Relaxed structures: La2O3

In La2O3, every O atom was replaced by S or Se. Each began in the structure of La2O3, and the atoms and the lattice relaxed within its symmetry.

La2S3 (P-3m1), relaxed in LDA (VASP):
{"group": "P-3m1", "cell": {"a": 4.605, "c": 6.781}, "sites": [["La", "2d", "1/3", "2/3", 0.2352], ["S", "1a", 0, 0, 0], ["S", "2d", "1/3", "2/3", 0.6532]]}

La2S3 (P-3m1), relaxed in PW91 (SIESTA):
{"group": "P-3m1", "cell": {"a": 4.69, "c": 7.127}, "sites": [["La", "2d", "1/3", "2/3", 0.2382], ["S", "1a", 0, 0, 0], ["S", "2d", "1/3", "2/3", 0.6503]]}

La2Se3 (P-3m1), relaxed in LDA (VASP):
{"group": "P-3m1", "cell": {"a": 4.807, "c": 7.011}, "sites": [["La", "2d", "1/3", "2/3", 0.2321], ["Se", "1a", 0, 0, 0], ["Se", "2d", "1/3", "2/3", 0.6551]]}

La2Se3 (P-3m1), relaxed in PW91 (SIESTA):
{"group": "P-3m1", "cell": {"a": 4.884, "c": 7.457}, "sites": [["La", "2d", "1/3", "2/3", 0.2358], ["Se", "1a", 0, 0, 0], ["Se", "2d", "1/3", "2/3", 0.6505]]}
